Relaxed structures: HfSSe

Shear strain was applied to HfSSe between [1-100] and [0001]. The strain is the decrease of the right angle between them, in hundredths of a radian. Only the atoms relaxed in the strained cells.

HfSSe (P3m1), +2.25% shear strain between [1-100] and [0001], relaxed in PBE+D3(BJ) (GPAW):
{"group": "Cm", "cell": {"a": 6.34, "b": 3.66, "c": 5.913, "beta": 91.29}, "sites": [["Hf", "2a", 0.3332, 0, 0.9873], ["S", "2a", 0.495, 0.5, 0.7491], ["Se", "2a", 0.1718, 0.5, 0.2636]]}

HfSSe (P3m1), +4.5% shear strain between [1-100] and [0001], relaxed in PBE+D3(BJ) (GPAW):
{"group": "Cm", "cell": {"a": 6.341, "b": 3.66, "c": 5.914, "beta": 92.58}, "sites": [["Hf", "2a", 0.3331, 0, 0.9873], ["S", "2a", 0.4901, 0.5, 0.7492], ["Se", "2a", 0.1768, 0.5, 0.2636]]}

HfSSe (P3m1), +6.75% shear strain between [1-100] and [0001], relaxed in PBE+D3(BJ) (GPAW):
{"group": "Cm", "cell": {"a": 6.343, "b": 3.66, "c": 5.916, "beta": 93.87}, "sites": [["Hf", "2a", 0.3329, 0, 0.9873], ["S", "2a", 0.4853, 0.5, 0.7493], ["Se", "2a", 0.1818, 0.5, 0.2635]]}
